Computed properties of PdCO3 (Cm)

PdCO3 was derived from NiCO3 (Cm; itself made from CuCO3 by substitution) by replacing Ni by Pd.

Method
PBEsol: plane-wave DFT (VASP), gave the structure
PET-OMat-S: machine-learned potential, relaxed for itself
r2SCAN: meta-GGA DFT (VASP), at the PBEsol geometry

Computing times, on virtual CPUs of a shared server
Method | k-points | One run
PBEsol (VASP) | 9×9×12 | 2.8 min on 2 CPUs
r2SCAN (VASP) | 9×9×12 | 5.6 min on 6 CPUs
PET-OMat-S | n/a | under 1 s on 1 CPU
One run is the wall time to compute the 5-atom cell from scratch, at fixed geometry with those k-points, plus any analysis of its bands, orbitals and charges, which differs between methods.

The formation energy's elemental references include diamond-cubic C.

Structure
The crystal is monoclinic, Cm (No. 8), with a = 8.844 Å, b = 4.899 Å, c = 3.074 Å, β = 102.9°. Its sites are C 2a (0.020, 0, 0.114); O 4b (0.439, 0.273, 0.964), 2a (0.138, 0, 0.409); Pd 2a (0.454, 0, 0.463). Pd has 4 O at 2.01 to 2.07 Å; C has 3 O at 1.22 to 1.35 Å.

Properties
Property | Method and value
Band gap (eV) | PBEsol gives 0.43, r2SCAN gives 0.74
Formation energy (eV/atom) | PBEsol gives −0.770
Volume per atom (Å³) | PBEsol gives 12.98, PET-OMat-S gives 14.81
Bulk modulus (GPa) | PET-OMat-S gives 37

In PBEsol the valence edge is mainly Pd d and O p; the conduction edge is mainly Pd d and O p.

Stability
At 0 K, PET-OMat-S finds no imaginary vibration in a supercell of 80 atoms.